Relaxed structures: TaSi2

One point defect at a time was put into TaSi2: Si vacancy; Ta vacancy; H interstitial. The perfect cell has 27 atoms. Its lattice was held, and the atoms relaxed.

TaSi2 (P3112), relaxed in PBE (VASP):
{"group": "P3_112", "cell": {"a": 4.808, "c": 6.595}, "sites": [["Si", "3b", 0.1589, 0.3177, "1/6"], ["Si", "3b", 0.3179, 0.159, 0.5], ["Ta", "3b", 0.0001, 0.5001, 0.5]]}

A neutral Si vacancy in TaSi2 (P3112), 27-atom cell, relaxed in PBE (VASP):
{"group": "C2", "cell": {"a": 14.039, "b": 8.327, "c": 8.161, "beta": 123.88}, "sites": [["Si", "2b", 0, 0.4782, 0.5], ["Si", "4c", 0.0229, 0.7548, 0.2118], ["Si", "4c", 0.0302, 0.4095, 0.2325], ["Si", "4c", 0.1368, 0.9154, 0.1058], ["Si", "4c", 0.1454, 0.2556, 0.1235], ["Si", "4c", 0.1603, 0.9987, 0.8173], ["Si", "4c", 0.1665, 0.6719, 0.8346], ["Si", "4c", 0.1839, 0.2515, 0.545], ["Si", "4c", 0.1933, 0.9171, 0.552], ["Ta", "2b", 0, 0.8204, 0.5], ["Ta", "4c", 0.0258, 0.0861, 0.2133], ["Ta", "4c", 0.14, 0.5831, 0.115], ["Ta", "4c", 0.17, 0.3323, 0.8399], ["Ta", "4c", 0.1907, 0.5877, 0.5502]]}

A neutral Ta vacancy in TaSi2 (P3112), 27-atom cell, relaxed in PBE (VASP):
{"group": "C2", "cell": {"a": 14.039, "b": 8.327, "c": 8.161, "beta": 123.88}, "sites": [["Si", "2a", 0, 0.3973, 0], ["Si", "2a", 0, 0.7162, 0], ["Si", "4c", 0.0277, 0.9776, 0.7361], ["Si", "4c", 0.0321, 0.6375, 0.731], ["Si", "4c", 0.1349, 0.1342, 0.6035], ["Si", "4c", 0.1431, 0.4745, 0.6193], ["Si", "4c", 0.1641, 0.2121, 0.3305], ["Si", "4c", 0.1648, 0.8988, 0.3253], ["Si", "4c", 0.1838, 0.1324, 0.0483], ["Si", "4c", 0.1905, 0.4768, 0.0482], ["Ta", "4c", 0.0283, 0.3068, 0.7203], ["Ta", "4c", 0.1391, 0.8063, 0.6085], ["Ta", "4c", 0.1677, 0.5552, 0.3365], ["Ta", "4c", 0.1957, 0.8034, 0.0526]]}

A neutral H interstitial in TaSi2 (P3112), 27-atom cell, relaxed in PBE (VASP):
28
Lattice="4.8077 0 6.595 -2.4038 4.1636 6.595 -2.4038 -4.1636 6.595" pbc="T T T"
Ta -1.203 -2.074 4.396
Si 1.129 -0.671 4.419
Si -1.157 0.666 4.398
Si -2.404 -2.788 6.595
Si -0.001 -1.314 6.603
Ta -2.404 0.016 6.595
Ta 2.404 0.015 6.587
Si -0.001 1.336 6.598
Si -2.404 2.845 6.595
Si -1.38 -3.546 8.741
Ta 1.221 -2.066 8.801
Si 3.627 -0.668 8.793
Si -1.14 -0.63 8.79
Si 1.148 0.679 8.789
Ta -1.202 2.099 8.798
H 0 -3.058 9.893
Si 1.38 -3.546 11.044
Ta -1.221 -2.066 10.984
Si -3.627 -0.668 10.992
Si 1.14 -0.63 10.995
Si -1.148 0.679 10.996
Ta 1.202 2.099 10.987
Si 0.001 -1.314 13.182
Ta -2.404 0.015 13.198
Si 0.001 1.336 13.187
Ta 1.203 -2.074 15.389
Si -1.129 -0.671 15.366
Si 1.157 0.666 15.387
